Relaxed structures: NbN

A uniaxial stress strained NbN along [11-20]. Positive strain is tensile. The atoms and the rest of the lattice relaxed, so that the only stress is the imposed one.

NbN (P-6m2), -2% uniaxial strain along [11-20], relaxed in PBEsol (our DFT code):
{"group": "Amm2", "cell": {"a": 2.864, "b": 2.876, "c": 5.116}, "sites": [["N", "2a", 0, 0, 0.666], ["Nb", "2b", 0.5, 0, 0.334]]}

NbN (P-6m2), -2% uniaxial strain along [11-20], relaxed in LDA (VASP):
{"group": "Amm2", "cell": {"a": 2.848, "b": 2.862, "c": 5.092}, "sites": [["N", "2a", 0, 0, 0.6659], ["Nb", "2b", 0.5, 0, 0.3341]]}

NbN (P-6m2), -2% uniaxial strain along [11-20], relaxed in PBE (CP2K):
{"group": "Amm2", "cell": {"a": 2.89, "b": 2.902, "c": 5.161}, "sites": [["N", "2a", 0, 0, 0.6661], ["Nb", "2b", 0.5, 0, 0.3339]]}

NbN (P-6m2), -1% uniaxial strain along [11-20], relaxed in PBEsol (our DFT code):
{"group": "Amm2", "cell": {"a": 2.86, "b": 2.906, "c": 5.1}, "sites": [["N", "2a", 0, 0, 0.6663], ["Nb", "2b", 0.5, 0, 0.3337]]}

NbN (P-6m2), -1% uniaxial strain along [11-20], relaxed in LDA (VASP):
{"group": "Amm2", "cell": {"a": 2.845, "b": 2.891, "c": 5.075}, "sites": [["N", "2a", 0, 0, 0.6663], ["Nb", "2b", 0.5, 0, 0.3337]]}

NbN (P-6m2), -1% uniaxial strain along [11-20], relaxed in PBE (CP2K):
{"group": "Amm2", "cell": {"a": 2.886, "b": 2.931, "c": 5.145}, "sites": [["N", "2a", 0, 0, 0.6664], ["Nb", "2b", 0.5, 0, 0.3336]]}

NbN (P-6m2), +1% uniaxial strain along [11-20], relaxed in PBEsol (our DFT code):
{"group": "Amm2", "cell": {"a": 2.853, "b": 2.964, "c": 5.067}, "sites": [["N", "2a", 0, 0, 0.333], ["Nb", "2b", 0.5, 0, 0.667]]}

NbN (P-6m2), +1% uniaxial strain along [11-20], relaxed in LDA (VASP):
{"group": "Amm2", "cell": {"a": 2.837, "b": 2.95, "c": 5.043}, "sites": [["N", "2a", 0, 0, 0.333], ["Nb", "2b", 0.5, 0, 0.667]]}

NbN (P-6m2), +1% uniaxial strain along [11-20], relaxed in r2SCAN (our DFT code):
{"group": "Amm2", "cell": {"a": 2.873, "b": 2.982, "c": 5.097}, "sites": [["N", "2a", 0, 0, 0.3331], ["Nb", "2b", 0.5, 0, 0.6669]]}

NbN (P-6m2), +1% uniaxial strain along [11-20], relaxed in PBE (CP2K):
{"group": "Amm2", "cell": {"a": 2.88, "b": 2.99, "c": 5.112}, "sites": [["N", "2a", 0, 0, 0.333], ["Nb", "2b", 0.5, 0, 0.667]]}

NbN (P-6m2), +2% uniaxial strain along [11-20], relaxed in PBEsol (our DFT code):
{"group": "Amm2", "cell": {"a": 2.85, "b": 2.994, "c": 5.05}, "sites": [["N", "2a", 0, 0, 0.3327], ["Nb", "2b", 0.5, 0, 0.6673]]}

NbN (P-6m2), +2% uniaxial strain along [11-20], relaxed in LDA (VASP):
{"group": "Amm2", "cell": {"a": 2.834, "b": 2.979, "c": 5.024}, "sites": [["N", "2a", 0, 0, 0.3326], ["Nb", "2b", 0.5, 0, 0.6674]]}

NbN (P-6m2), +2% uniaxial strain along [11-20], relaxed in r2SCAN (our DFT code):
{"group": "Amm2", "cell": {"a": 2.87, "b": 3.012, "c": 5.081}, "sites": [["N", "2a", 0, 0, 0.3329], ["Nb", "2b", 0.5, 0, 0.6671]]}

NbN (P-6m2), +2% uniaxial strain along [11-20], relaxed in PBE (CP2K):
{"group": "Amm2", "cell": {"a": 2.877, "b": 3.02, "c": 5.095}, "sites": [["N", "2a", 0, 0, 0.3328], ["Nb", "2b", 0.5, 0, 0.6672]]}

NbN (P-6m2), +2% uniaxial strain along [11-20], other dimensions held, relaxed in PBEsol (our DFT code):
{"group": "Amm2", "cell": {"a": 2.857, "b": 2.994, "c": 5.084}, "sites": [["N", "2a", 0, 0, 0.3329], ["Nb", "2b", 0.5, 0, 0.6671]]}

NbN (P-6m2), +2% uniaxial strain along [11-20], other dimensions held, relaxed in LDA (VASP):
{"group": "Amm2", "cell": {"a": 2.841, "b": 2.979, "c": 5.058}, "sites": [["N", "2a", 0, 0, 0.3328], ["Nb", "2b", 0.5, 0, 0.6672]]}

NbN (P-6m2), +2% uniaxial strain along [11-20], other dimensions held, relaxed in r2SCAN (our DFT code):
{"group": "Amm2", "cell": {"a": 2.877, "b": 3.012, "c": 5.115}, "sites": [["N", "2a", 0, 0, 0.333], ["Nb", "2b", 0.5, 0, 0.667]]}

NbN (P-6m2), +2% uniaxial strain along [11-20], other dimensions held, relaxed in PBE (CP2K):
{"group": "Amm2", "cell": {"a": 2.883, "b": 3.02, "c": 5.128}, "sites": [["N", "2a", 0, 0, 0.333], ["Nb", "2b", 0.5, 0, 0.6671]]}
